Relaxed structures: WMoSb2

In WMoSb2, every Mo atom was replaced by V, Cr, Nb or Ta. Each began in the structure of WMoSb2, and the atoms and the lattice relaxed within its symmetry.

WCrSb2 (P-6m2), held on the lattice of WMoSb2, spin-polarized, relaxed in PBE (VASP):
{"group": "P-6m2", "cell": {"a": 3.571, "c": 7.255}, "sites": [["Cr", "1a", 0, 0, 0], ["Sb", "2h", "1/3", "2/3", 0.2485], ["W", "1b", 0, 0, 0.5]]}
